Relaxed structures: ScAlN2

Biaxial strain was applied to ScAlN2 in the (010) plane. Positive strain is tensile. Indices refer to the conventional cell of the ordered crystal (C2/m). On the cubic axes of the simpler crystal in which Al and Sc aren't told apart, (010) is of the type {110}. The atoms and the rest of the lattice relaxed, so that the only stress is the imposed one.

ScAlN2 (C2/m), -1.6% biaxial strain in the (010) plane, relaxed in PBEsol:
{"group": "C2/m", "cell": {"a": 9.865, "b": 3.044, "c": 5.174, "beta": 99.47}, "sites": [["Al", "4i", 0.1261, 0, 0.3767], ["N", "2a", 0, 0, 0], ["N", "2d", 0, 0.5, 0.5], ["N", "4i", 0.245, 0.5, 0.2697], ["Sc", "4i", 0.126, 0.5, 0.8692]]}

ScAlN2 (C2/m), -0.8% biaxial strain in the (010) plane, relaxed in PBEsol:
{"group": "C2/m", "cell": {"a": 9.945, "b": 3.032, "c": 5.217, "beta": 99.47}, "sites": [["Al", "4i", 0.1266, 0, 0.377], ["N", "2a", 0, 0, 0], ["N", "2d", 0, 0.5, 0.5], ["N", "4i", 0.2447, 0.5, 0.2694], ["Sc", "4i", 0.1256, 0.5, 0.8688]]}

ScAlN2 (C2/m), +0.8% biaxial strain in the (010) plane, relaxed in PBEsol:
{"group": "C2/m", "cell": {"a": 10.106, "b": 3.012, "c": 5.301, "beta": 99.47}, "sites": [["Al", "4i", 0.1275, 0, 0.3777], ["N", "2a", 0, 0, 0], ["N", "2d", 0, 0.5, 0.5], ["N", "4i", 0.2442, 0.5, 0.2691], ["Sc", "4i", 0.1248, 0.5, 0.8679]]}

ScAlN2 (C2/m), +1.6% biaxial strain in the (010) plane, relaxed in PBEsol:
{"group": "C2/m", "cell": {"a": 10.186, "b": 3.003, "c": 5.343, "beta": 99.47}, "sites": [["Al", "4i", 0.128, 0, 0.3781], ["N", "2a", 0, 0, 0], ["N", "2d", 0, 0.5, 0.5], ["N", "4i", 0.244, 0.5, 0.2691], ["Sc", "4i", 0.1244, 0.5, 0.8675]]}

ScAlN2 (C2/m), +1.6% biaxial strain in the (010) plane, other dimensions held, relaxed in PBEsol:
{"group": "C2/m", "cell": {"a": 10.186, "b": 3.022, "c": 5.343, "beta": 99.47}, "sites": [["Al", "4i", 0.1282, 0, 0.3782], ["N", "2a", 0, 0, 0], ["N", "2d", 0, 0.5, 0.5], ["N", "4i", 0.2442, 0.5, 0.2691], ["Sc", "4i", 0.1243, 0.5, 0.8674]]}
